Cu2ZnTiS4 (I-42m)

Cu2ZnTiS4 was modelled from Cu2ZnSnS4 (I-42m) by replacing Sn by Ti.

The geometry is from PBEsol (our DFT code, 420 eV cutoff) under symmetry constraints. Single-point runs followed with the hybrid HSEsol (VASP). Values from the machine-learned potential PET-MAD-S 1.6 follow a separate relaxation.

Computing times, on virtual CPUs of a shared Intel Xeon (Granite Rapids) server
Method | k-points | One run
PBEsol (our DFT code) | 6×6×6 | 56 s on 1 CPU
r2SCAN (our DFT code) | 6×6×6 | 59 s on 1 CPU
HSEsol (VASP) | 3×3×3 | not given
PET-MAD-S 1.6 | n/a | under 1 s on 1 CPU
One run is the wall time to compute the 8-atom cell from scratch, at fixed geometry with those k-points, plus any analysis of its bands, orbitals and charges, which differs between methods.

The HSEsol k-mesh misses a band edge, which was reached by a step of 0.32 eV along the PBEsol bands. The formation energy's elemental references include the S8 molecule.

The crystal is tetragonal (I-42m). Its primitive cell in JSON:
{"lattice_angstrom": [[-2.6574, 2.6574, 5.196], [2.6574, -2.6574, 5.196], [2.6574, 2.6574, -5.196]], "species": ["S", "S", "S", "S", "Cu", "Cu", "Zn", "Ti"], "fractional": [[0.8753, 0.3816, 0.0], [0.3816, 0.8753, 0.0], [0.6184, 0.6184, 0.4937], [0.1247, 0.1247, 0.5063], [0.25, 0.75, 0.5], [0.75, 0.25, 0.5], [0.0, 0.0, 0.0], [0.5, 0.5, 0.0]]}

Band gap (eV): PBEsol gives 0.60, HSEsol gives 1.68
Formation energy (eV/atom): PBEsol gives −0.774, PET-MAD-S 1.6 gives −0.931
Volume per atom (Å³): PBEsol gives 18.35, PET-MAD-S 1.6 gives 18.82
Bulk modulus (GPa): PBEsol gives 89, PET-MAD-S 1.6 gives 82
Harmonic-mean electron mass (m_e): PBEsol gives 1.067
Shear modulus (GPa): PBEsol gives 20, PET-MAD-S 1.6 gives 21

In PBEsol the gap is indirect; the valence edge is mainly S p and Cu d; the conduction edge is mainly Ti d.

At 0 K, PBEsol finds no imaginary vibration at the zone centre.